Relaxed structures: MgSc3Au2

In MgSc3Au2, one Mg atom in 4 was replaced by In, Sn or Pb. All runs used one cell of 24 atoms, in which the atoms and the lattice relaxed.

In substituting for Mg in MgSc3Au2 (Pmc21), 1 in 4, relaxed in r2SCAN (VASP):
24
Lattice="4.6577 -0.0087 6.3769 -4.6577 -0.0087 6.3769 0 -8.4183 0.0115" pbc="T T T"
Sc -0.013 -2.782 0.944
Au 0.042 -5.513 1.448
Sc 0.01 -0.468 3.176
Sc 0.013 -5.655 4.166
Au -0.037 -2.906 4.587
Au 2.329 -7.28 4.733
Au -2.329 -7.219 4.714
Sc 2.329 -1.562 5.222
Sc -2.329 -1.527 5.219
Mg -2.329 -4.702 6.09
In 2.329 -4.652 6.079
Sc -4.647 -7.972 6.382
Sc -0.01 -7.972 6.382
Sc 0.013 -2.791 7.321
Au -0.042 -5.521 7.825
Au -2.329 -1.23 7.904
Au 2.329 -1.165 7.92
Sc -2.329 -6.917 8.413
Sc 2.329 -6.867 8.404
Mg -2.329 -3.737 9.23
Mg 2.329 -3.739 9.3
Sc -0.01 -0.476 9.553
Sc -0.013 -5.664 10.543
Au 0.037 -2.914 10.964

In substituting for Mg in MgSc3Au2 (Pmc21), 1 in 4, relaxed in PBEsol (VASP):
24
Lattice="4.6141 -0.0118 6.2936 -4.6141 -0.0118 6.2936 0 -8.3753 0.0155" pbc="T T T"
Sc -0.013 -2.756 0.943
Au 0.038 -5.477 1.425
Sc 0.01 -0.452 3.139
Sc 0.015 -5.641 4.131
Au -0.032 -2.901 4.517
Au -2.307 -7.191 4.658
Au 2.307 -7.246 4.686
Sc 2.307 -1.555 5.145
Sc -2.307 -1.525 5.133
Mg -2.307 -4.656 6.012
In 2.307 -4.61 6.001
Sc -4.6 -7.947 6.308
Sc -0.014 -7.947 6.308
Sc 0.013 -2.768 7.237
Au -0.038 -5.488 7.718
Au -2.307 -1.222 7.804
Au 2.307 -1.16 7.824
Sc -2.307 -6.883 8.3
Sc 2.307 -6.837 8.281
Mg -2.307 -3.747 9.116
Mg 2.307 -3.754 9.17
Sc -0.01 -0.464 9.433
Sc -0.015 -5.653 10.424
Au 0.032 -2.912 10.811

Sn substituting for Mg in MgSc3Au2 (Pmc21), 1 in 4, relaxed in r2SCAN (VASP):
24
Lattice="4.6775 -0.0219 6.3617 -4.6775 -0.0219 6.3617 0 -8.408 0.0291" pbc="T T T"
Sc -0.02 -2.803 0.945
Au 0.069 -5.536 1.459
Sc 0.009 -0.454 3.162
Sc 0.016 -5.644 4.192
Au -0.054 -2.88 4.559
Au -2.339 -7.22 4.694
Au 2.339 -7.288 4.76
Sc 2.339 -1.57 5.215
Sc -2.339 -1.54 5.208
Mg -2.339 -4.713 6.09
Sn 2.339 -4.628 6.078
Sc -4.642 -8.003 6.387
Sc -0.036 -8.003 6.387
Sc 0.02 -2.825 7.307
Au -0.069 -5.558 7.821
Au -2.339 -1.254 7.885
Au 2.339 -1.17 7.91
Sc -2.339 -6.929 8.423
Sc 2.339 -6.857 8.373
Mg -2.339 -3.749 9.199
Mg 2.339 -3.765 9.305
Sc -0.009 -0.476 9.524
Sc -0.016 -5.665 10.554
Au 0.054 -2.902 10.921

Sn substituting for Mg in MgSc3Au2 (Pmc21), 1 in 4, relaxed in PBEsol (VASP):
24
Lattice="4.6317 -0.0253 6.2766 -4.6317 -0.0253 6.2766 0 -8.3706 0.0334" pbc="T T T"
Sc -0.019 -2.777 0.946
Au 0.062 -5.503 1.433
Sc 0.011 -0.439 3.126
Sc 0.021 -5.633 4.157
Au -0.045 -2.878 4.486
Au -2.316 -7.195 4.634
Au 2.316 -7.255 4.72
Sc 2.316 -1.557 5.137
Sc -2.316 -1.54 5.112
Mg -2.316 -4.671 6.011
Sn 2.316 -4.585 6
Sc -4.585 -7.982 6.311
Sc -0.047 -7.982 6.311
Sc 0.019 -2.803 7.222
Au -0.062 -5.528 7.71
Au -2.316 -1.247 7.78
Au 2.316 -1.174 7.816
Sc 2.316 -6.841 8.241
Sc -2.316 -6.899 8.312
Mg -2.316 -3.76 9.087
Mg 2.316 -3.791 9.173
Sc -0.011 -0.465 9.402
Sc -0.021 -5.659 10.433
Au 0.045 -2.904 10.763

Pb substituting for Mg in MgSc3Au2 (Pmc21), 1 in 4, relaxed in r2SCAN (VASP):
24
Lattice="4.6861 -0.0186 6.3958 -4.6861 -0.0186 6.3958 0 -8.4162 0.0247" pbc="T T T"
Sc -0.008 -2.798 0.953
Au 0.095 -5.549 1.48
Sc -0.015 -0.453 3.179
Sc 0.007 -5.646 4.2
Au -0.077 -2.871 4.586
Au 2.343 -7.34 4.735
Au -2.343 -7.219 4.733
Sc 2.343 -1.585 5.208
Sc -2.343 -1.516 5.278
Mg -2.343 -4.71 6.119
Pb 2.343 -4.638 6.106
Sc 0 -8.003 6.416
Sc 0.008 -2.817 7.348
Au -0.095 -5.568 7.876
Au -2.343 -1.271 7.95
Au 2.343 -1.146 7.913
Sc -2.343 -6.961 8.445
Sc 2.343 -6.838 8.449
Mg -2.343 -3.777 9.221
Mg 2.343 -3.713 9.377
Sc 0.015 -0.472 9.575
Sc -0.007 -5.665 10.596
Au 0.077 -2.89 10.982
Sc 0 -8.021 12.812

Pb substituting for Mg in MgSc3Au2 (Pmc21), 1 in 4, relaxed in PBEsol (VASP):
24
Lattice="4.6377 -0.0266 6.3167 -4.6377 -0.0266 6.3167 0 -8.3752 0.0351" pbc="T T T"
Sc -0.007 -2.771 0.951
Au 0.086 -5.512 1.464
Sc -0.011 -0.443 3.146
Sc 0.01 -5.638 4.171
Au -0.068 -2.871 4.519
Au 2.319 -7.309 4.695
Au -2.319 -7.195 4.689
Sc 2.319 -1.579 5.138
Sc -2.319 -1.518 5.193
Mg -2.319 -4.671 6.048
Pb 2.319 -4.608 6.039
Sc -4.633 -7.978 6.352
Sc -0.005 -7.978 6.352
Sc 0.007 -2.798 7.268
Au -0.086 -5.539 7.781
Au 2.319 -1.156 7.826
Au -2.319 -1.268 7.854
Sc -2.319 -6.933 8.343
Sc 2.319 -6.825 8.341
Mg -2.319 -3.79 9.122
Mg 2.319 -3.742 9.25
Sc 0.011 -0.469 9.463
Sc -0.01 -5.665 10.488
Au 0.068 -2.898 10.835
